Computed properties of Ga8P7Sb (Cm)

This crystal was derived from In8P7Sb (Cm; itself made from InP by substitution) by replacing In by Ga.

How was it computed?
VASP relaxed the cell in PBE, with PBE PAW potentials (P, Ga_d, Sb), a 450 eV cutoff, Gaussian smearing of 0.02 eV. That geometry also served for the hybrid HSE03 (VASP). A copy was also relaxed with the machine-learned potential PET-OMat-S.

Computing times, on virtual CPUs of a shared server
Method | k-points | One run
PBE (VASP) | 6×3×6 | not given
SCAN (GPAW) | 6×3×6 | 15 min on 6 CPUs
HSE03 (VASP) | 3×2×3 | not given
PET-OMat-S | n/a | under 1 s on 1 CPU
One run is the wall time to compute the 16-atom cell from scratch, at fixed geometry with those k-points, plus any analysis of its bands, orbitals and charges, which differs between methods.

The formation energy's elemental references include orthorhombic P.

Where are the atoms?
The crystal is monoclinic (Cm). Its primitive cell in POSCAR format:
Ga8P7Sb
1.0
0 3.9551 0
-0.6021 0 6.8218
12.9622 -1.9775 0.0015
P Ga Sb
7 8 1
Direct
0.4085 0.4689 0.8169
0.7851 0.5895 0.5702
0.5272 0.8468 0.0544
0.9041 0.9685 0.8081
0.2828 0.0988 0.5657
0.6559 0.2195 0.3118
0.0299 0.3379 0.0598
0.9963 0.9993 0.9925
0.3755 0.1295 0.751
0.75 0.2484 0.5001
0.1222 0.3546 0.2443
0.5011 0.499 0.0022
0.8774 0.6215 0.7547
0.2583 0.7533 0.5166
0.6189 0.8951 0.2379
0.1569 0.7193 0.3138

What is known of its stability?
At 0 K, PET-OMat-S finds no imaginary vibration in a supercell of 64 atoms.

What does the calculation predict?
Property | Method and value
Band gap (eV) | PBE gives 0.42, HSE03 gives 1.10
Formation energy (eV/atom) | PBE gives −0.354, PET-OMat-S gives −0.354
Volume per atom (Å³) | PBE gives 21.86, PET-OMat-S gives 21.88
Bulk modulus (GPa) | PET-OMat-S gives 69
Harmonic-mean electron mass (m_e) | PBE gives 0.091

In PBE the gap is direct; the valence edge is mainly Sb p and Ga p; the conduction edge is mainly Ga s and P s.